Orthorhombic Rh5CuAl6 from first principles

Rh5CuAl6 was built from Rh5PtAl6 (Cmmm) by replacing Pt by Cu.

The geometry is from r2SCAN (500 eV cutoff) under symmetry constraints. Values from the hybrid HSE06, PBEsol and the machine-learned potential SevenNet-l3i5 follow a separate relaxation.

Computing times, on virtual CPUs of a shared AMD EPYC server
Method | k-points | One run
r2SCAN | 8×8×5 | 72 s on 1 CPU
PBEsol | 8×8×5 | 49 s on 1 CPU
r2SCAN+rVV10 | 8×8×5 | 46 s on 1 CPU
HSE06 | 8×8×5 | 51 s on 8 CPUs
HSE12 | 8×8×5 | 58 s on 8 CPUs
SevenNet-l3i5 | n/a | under 1 s on 1 CPU
One run is the wall time to compute the 12-atom cell from scratch, at fixed geometry with those k-points, plus any analysis of its bands, orbitals and charges, which differs between methods.

HSE06 tends to make a metal's bands too wide and its moments too large, so a GGA is often nearer to measurement. The density of states is a broadened average over interpolated bands, and can be 20% or more from the value at the Fermi level itself.

data_Rh5CuAl6
_symmetry_space_group_name_H-M 'Cmmm'
_symmetry_Int_Tables_number 65
_cell_length_a 4.231
_cell_length_b 12.702
_cell_length_c 5.894
_cell_angle_alpha 90
_cell_angle_beta 90
_cell_angle_gamma 90
loop_
_atom_site_label
_atom_site_fract_x
_atom_site_fract_y
_atom_site_fract_z
Al1 0 0.5 0.2523
Al2 0 0.167 0.2514
Rh1 0 0 0
Rh2 0 0.3343 0
Rh3 0 0.3345 0.5
Cu1 0 0 0.5

At 0 K, PBEsol finds no imaginary vibration at the zone centre.

Property | r2SCAN | HSE06 | PBEsol | SevenNet-l3i5
Formation energy (eV/atom) | −0.994 | −1.146 | −0.928 | −0.978
Volume per atom (Å³) | 13.20 | 13.12 | 13.12 | 13.56
Bulk modulus (GPa) | 199 | n/a | 197 | 188
Density of states within 0.4 eV of E_F (states/eV per atom) | 0.36 | 0.27 | 0.39 | n/a
Shear modulus (GPa) | 76 | n/a | 66 | 32
Debye temperature from elasticity (K) | 442 | n/a | 414 | 294
Highest phonon at Γ (cm⁻¹) | n/a | n/a | 393 | 375

It has no band gap in r2SCAN, and the states at the Fermi level are mainly Rh d and Al p. It has none in HSE06 or HSE12 either.